Relaxed structures: CrPd5Te

One point defect at a time was put into CrPd5Te: Te vacancy; Pd-on-Te antisite. The perfect cell has 28 atoms. Its lattice was held, and the atoms relaxed.

CrPd5Te (P4/mmm), spin-polarized, not the ground state, relaxed in PBEsol:
{"group": "P4/mmm", "cell": {"a": 3.928, "c": 7.412}, "sites": [["Cr", "1a", 0, 0, 0], ["Pd", "1c", 0.5, 0.5, 0], ["Pd", "4i", 0, 0.5, 0.257], ["Te", "1d", 0.5, 0.5, 0.5]]}

A neutral Te vacancy in CrPd5Te (P4/mmm), 28-atom cell, spin-polarized, not the ground state, relaxed in r2SCAN:
{"group": "I4/mmm", "cell": {"a": 7.948, "c": 14.922}, "sites": [["Cr", "8f", 0.25, 0.25, 0.25], ["Pd", "4d", 0, 0.5, 0.25], ["Pd", "4e", 0, 0, 0.2517], ["Pd", "16n", 0, 0.2447, 0.3821], ["Pd", "16n", 0, 0.2503, 0.1203], ["Te", "2a", 0, 0, 0], ["Te", "4c", 0, 0.5, 0]]}

A neutral Te vacancy in CrPd5Te (P4/mmm), 28-atom cell, spin-polarized, not the ground state, relaxed in PBEsol:
{"group": "I4/mmm", "cell": {"a": 7.855, "c": 14.825}, "sites": [["Cr", "8f", 0.25, 0.25, 0.25], ["Pd", "4d", 0, 0.5, 0.25], ["Pd", "4e", 0, 0, 0.2516], ["Pd", "16n", 0, 0.246, 0.3798], ["Pd", "16n", 0, 0.2505, 0.122], ["Te", "2a", 0, 0, 0], ["Te", "4c", 0, 0.5, 0]]}

A neutral Pd-on-Te antisite in CrPd5Te (P4/mmm), 28-atom cell, spin-polarized, not the ground state, relaxed in r2SCAN:
{"group": "I4/mmm", "cell": {"a": 7.948, "c": 14.922}, "sites": [["Cr", "8f", 0.25, 0.25, 0.25], ["Pd", "2b", 0, 0, 0.5], ["Pd", "4d", 0, 0.5, 0.25], ["Pd", "4e", 0, 0, 0.2509], ["Pd", "16n", 0, 0.2492, 0.3785], ["Pd", "16n", 0, 0.2502, 0.1209], ["Te", "2a", 0, 0, 0], ["Te", "4c", 0, 0.5, 0]]}

A neutral Pd-on-Te antisite in CrPd5Te (P4/mmm), 28-atom cell, spin-polarized, not the ground state, relaxed in PBEsol:
{"group": "I4/mmm", "cell": {"a": 7.855, "c": 14.825}, "sites": [["Cr", "8f", 0.25, 0.25, 0.25], ["Pd", "2b", 0, 0, 0.5], ["Pd", "4d", 0, 0.5, 0.25], ["Pd", "4e", 0, 0, 0.2505], ["Pd", "16n", 0, 0.2487, 0.3769], ["Pd", "16n", 0, 0.2502, 0.1223], ["Te", "2a", 0, 0, 0], ["Te", "4c", 0, 0.5, 0]]}
